Relaxed structures: AuAg2Sn

In AuAg2Sn, every Ag atom was replaced by Cu or Pd. Each began in the structure of AuAg2Sn, and the atoms and the lattice relaxed within its symmetry.

AuCu2Sn (P3m1), unstable to distortion according to a learned potential, relaxed in r2SCAN:
{"group": "P3m1", "cell": {"a": 3.03, "c": 8.454}, "sites": [["Au", "1a", 0, 0, 0.2809], ["Cu", "1a", 0, 0, 0.7221], ["Cu", "1b", "1/3", "2/3", 0.5166], ["Sn", "1b", "1/3", "2/3", 0.9804]]}

AuPd2Sn (P3m1), held on the lattice of AuAg2Sn, relaxed in PBEsol:
{"group": "P3m1", "cell": {"a": 3.03, "c": 9.47}, "sites": [["Au", "1a", 0, 0, 0.2706], ["Pd", "1a", 0, 0, 0.7448], ["Pd", "1b", "1/3", "2/3", 0.5082], ["Sn", "1b", "1/3", "2/3", 0.9764]]}

AuPd2Sn (P3m1), held on the lattice of AuAg2Sn, relaxed in r2SCAN:
{"group": "P3m1", "cell": {"a": 3.072, "c": 9.559}, "sites": [["Au", "1a", 0, 0, 0.2768], ["Pd", "1a", 0, 0, 0.7439], ["Pd", "1b", "1/3", "2/3", 0.5101], ["Sn", "1b", "1/3", "2/3", 0.9692]]}
